Rh2NiAg3 (C2/m)

Rh2NiAg3 was modelled from Pt2NiCu3 (C2/m; itself made from PtCu by substitution) by replacing Cu by Ag, then replacing Pt by Rh.

Our DFT code relaxed the cell in r2SCAN, with our DFT code's soft PAW datasets, plane waves to 500 eV, Gaussian smearing of 0.1 eV. A copy was also relaxed with the hybrid HSE06 (our DFT code) and PBEsol (our DFT code).

Computing times, on virtual CPUs of a shared AMD EPYC server
Method | k-points | One run
r2SCAN (our DFT code) | 14×14×5 | 1.8 min on 4 CPUs
r2SCAN (VASP) | 14×14×5 | not given
PBEsol (our DFT code) | 14×14×5 | 1.8 min on 2 CPUs
r2SCAN+rVV10 (our DFT code) | 14×14×5 | 2.6 min on 2 CPUs
HSE06 (our DFT code) | 11×11×4 | 2 min on 12 CPUs
One run is the wall time to compute the 6-atom cell from scratch, at fixed geometry with those k-points, plus any analysis of its bands, orbitals and charges, which differs between methods.

r2SCAN tends to overstate a metal's moments. HSE06 tends to make a metal's bands too wide and its moments too large, so a GGA is often nearer to measurement. The density of states is a broadened average over interpolated bands, and can be 20% or more from the value at the Fermi level itself. The spins were started parallel, and another order may lie lower.

Formation energy (eV/atom): r2SCAN gives 0.267, HSE06 gives 0.155, PBEsol gives 0.266
Spin moment per atom (μB): r2SCAN gives 0.40, HSE06 gives 0.47, PBEsol gives 0.11
Volume per atom (Å³): r2SCAN gives 15.04, HSE06 gives 15.40, PBEsol gives 14.50
Density of states at E_F (states/eV per atom): r2SCAN gives 0.85, HSE06 gives 0.33, PBEsol gives 1.33

It has no band gap in r2SCAN, and the states at the Fermi level are mainly Rh d and Ni d. It has none in HSE06 either. In VASP, r2SCAN gives a density of states at E_F of 0.94 states/eV per atom.

At 0 K, the machine-learned potential MACE-MPA-0 finds no imaginary vibration in a supercell of 48 atoms. In r2SCAN it is unstable against its elements.

data_Rh2NiAg3
_symmetry_space_group_name_H-M 'C2/m'
_symmetry_Int_Tables_number 12
_cell_length_a 9.46
_cell_length_b 2.746
_cell_length_c 7.749
_cell_angle_alpha 90
_cell_angle_beta 116.28
_cell_angle_gamma 90
loop_
_atom_site_label
_atom_site_fract_x
_atom_site_fract_y
_atom_site_fract_z
Ni1 0 0.5 0.5
Ag1 0.1628 0 0.3365
Ag2 0 0.5 0
Rh1 0.1658 0 0.8262